Relaxed structures: GeSSe

In a sheet of GeSSe, a fraction x of the S atoms was replaced by Te. Every composition used one cell of 12 atoms with 4 of these sites, and the atoms and the in-plane lattice relaxed.

A sheet of Ge4TeS3Se4, relaxed in PBE:
12
Lattice="-6.0977 -3.6278 0 6.0977 -3.6278 0 0 0 16.1368" pbc="T T F"
Te 2.11 -3.628 6.269
Se -0.988 -5.407 6.542
Se -0.988 -1.849 6.542
S -4.047 -3.628 6.745
Ge -3.054 -5.385 8.117
Ge 6.072 -3.628 8.056
Ge -3.054 -1.871 8.117
Ge -0.052 -3.628 8.204
S 4.065 -3.628 9.425
S -2.059 -3.628 9.518
Se 0.998 -5.484 9.642
Se 0.998 -1.771 9.642

A sheet of Ge2TeSSe2, relaxed in PBE:
12
Lattice="-6.2081 -3.68 0 6.2081 -3.68 0 0 0 16.1936" pbc="T T F"
Te 2.097 -3.68 6.29
Se -1.023 -5.523 6.564
Se -1.023 -1.837 6.564
S -4.136 -3.68 6.776
Ge 0 -3.68 8.097
Ge -3.104 -1.84 8.097
Ge 3.104 -1.84 8.097
Ge 0 0 8.097
S 4.136 -3.68 9.418
Se 1.023 -5.523 9.629
Se 1.023 -1.837 9.629
Te -2.097 -3.68 9.903

A sheet of Ge4Te3SSe4, unstable to distortion according to a learned potential, relaxed in PBE:
12
Lattice="-6.4673 -3.6349 0 6.4673 -3.6349 0 0 0 16.2504" pbc="T T F"
Te -4.269 -3.635 6.343
Te 2.101 -3.635 6.368
Se -1.137 -5.435 6.642
Se -1.137 -1.835 6.642
Ge -6.445 -3.635 8.082
Ge -0.045 -3.635 8.133
Ge -3.165 -5.409 8.26
Ge -3.165 -1.861 8.26
Se 1.039 -5.466 9.633
S -2.153 -3.635 9.557
Se 1.039 -1.804 9.633
Te 4.402 -3.635 9.949

A sheet of GeTeSe, relaxed in PBE:
12
Lattice="-6.5365 -3.7165 0 6.5365 -3.7165 0 0 0 16.3072" pbc="T T F"
Te -4.36 -3.716 6.387
Te 2.177 -3.716 6.387
Se -1.085 -5.575 6.675
Se -1.085 -1.858 6.675
Ge 0 -3.716 8.154
Ge -3.268 -1.858 8.154
Ge 3.268 -1.858 8.154
Ge 0 0 8.154
Se 1.085 -5.575 9.632
Se 1.085 -1.858 9.632
Te -2.177 -3.716 9.921
Te 4.36 -3.716 9.921
